Relaxed structures: PtNiSi2

Shear strain was applied to PtNiSi2 between [100] and [010]. The strain is the decrease of the right angle between them, in hundredths of a radian. Indices refer to the conventional cell of the ordered crystal (Pmc21). Only the atoms relaxed in the strained cells.

PtNiSi2 (Pmc21), +1.5% shear strain between [100] and [010], relaxed in PBEsol (VASP):
{"group": "P2_1", "cell": {"a": 3.447, "b": 5.348, "c": 5.784, "beta": 90.86}, "sites": [["Ni", "2a", 0, 0.0064, 0.0534], ["Pt", "2a", 0.4985, 0.4992, 0.5693], ["Si", "2a", 0.0032, 0.1749, 0.6882], ["Si", "2a", 0.4975, 0.8195, 0.8555]]}

PtNiSi2 (Pmc21), +3% shear strain between [100] and [010], relaxed in PBEsol (VASP):
{"group": "P2_1", "cell": {"a": 3.447, "b": 5.348, "c": 5.784, "beta": 91.72}, "sites": [["Ni", "2a", 0, 0.5064, 0.9468], ["Pt", "2a", 0.4972, 0.4991, 0.5693], ["Si", "2a", 0.0064, 0.1751, 0.6882], ["Si", "2a", 0.4949, 0.8193, 0.8555]]}

PtNiSi2 (Pmc21), +4.5% shear strain between [100] and [010], relaxed in PBEsol (VASP):
{"group": "P2_1", "cell": {"a": 3.448, "b": 5.348, "c": 5.785, "beta": 92.58}, "sites": [["Ni", "2a", 0.0002, 0.0064, 0.053], ["Pt", "2a", 0.4958, 0.499, 0.5691], ["Si", "2a", 0.0097, 0.1755, 0.6882], ["Si", "2a", 0.4925, 0.819, 0.8554]]}
